Computed properties of Hf5CPN3 (Cm)

Hf5CPN3 was modelled from Hf5CN4 (I4/m; itself made from HfN by substitution) by replacing 25% of the N by P in an ordered pattern.

r2SCAN: meta-GGA DFT (VASP), gave the structure
PBE: plane-wave DFT (VASP), relaxed for itself
PET-OMat-S: machine-learned potential, relaxed for itself

Computing times, on virtual CPUs of a shared server
Method | k-points | One run
r2SCAN (VASP) | 8×8×8 | not given
r2SCAN (GPAW) | 8×8×8 | 20 min on 8 CPUs
PBE (VASP) | 8×8×8 | not given
LAK (VASP) | 8×8×8 | not given
PET-OMat-S | n/a | under 1 s on 1 CPU
One run is the wall time to compute the 10-atom cell from scratch, at fixed geometry with those k-points, plus any analysis of its bands, orbitals and charges, which differs between methods.

The formation energy's elemental references include diamond-cubic C and orthorhombic P. The density of states is a broadened average over interpolated bands, and can be 20% or more from the value at the Fermi level itself.

data_Hf5CPN3
_symmetry_space_group_name_H-M 'Cm'
_symmetry_Int_Tables_number 8
_cell_length_a 10.464
_cell_length_b 4.719
_cell_length_c 7.391
_cell_angle_alpha 90
_cell_angle_beta 134.85
_cell_angle_gamma 90
loop_
_atom_site_label
_atom_site_fract_x
_atom_site_fract_y
_atom_site_fract_z
C1 0.4956 0 0.9925
P1 0.1003 0 0.4004
N1 0.7047 0 0.8096
N2 0.2962 0 0.1995
N3 0.9035 0 0.5982
Hf1 0.7842 0 0.1975
Hf2 0.4197 0 0.6162
Hf3 0.9894 0 0.972
Hf4 0.5941 0 0.3878
Hf5 0.2123 0 0.8264

Method | Formation energy (eV/atom) | Volume per atom (Å³) | Bulk modulus (GPa) | Density of states within 0.4 eV of E_F (states/eV per atom)
r2SCAN | −1.545 | 12.94 | n/a | 0.29
PBE | −1.353 | 13.12 | n/a | 0.31
PET-OMat-S | −1.386 | 13.12 | 216 | n/a

It has no band gap in r2SCAN, and the states at the Fermi level are mainly Hf d.

At 0 K, PET-OMat-S finds no imaginary vibration in a supercell of 80 atoms. Its r2SCAN energy of mixing from Hf5CN4 and Hf5CP4 in the I4/m structure is +179 meV/atom.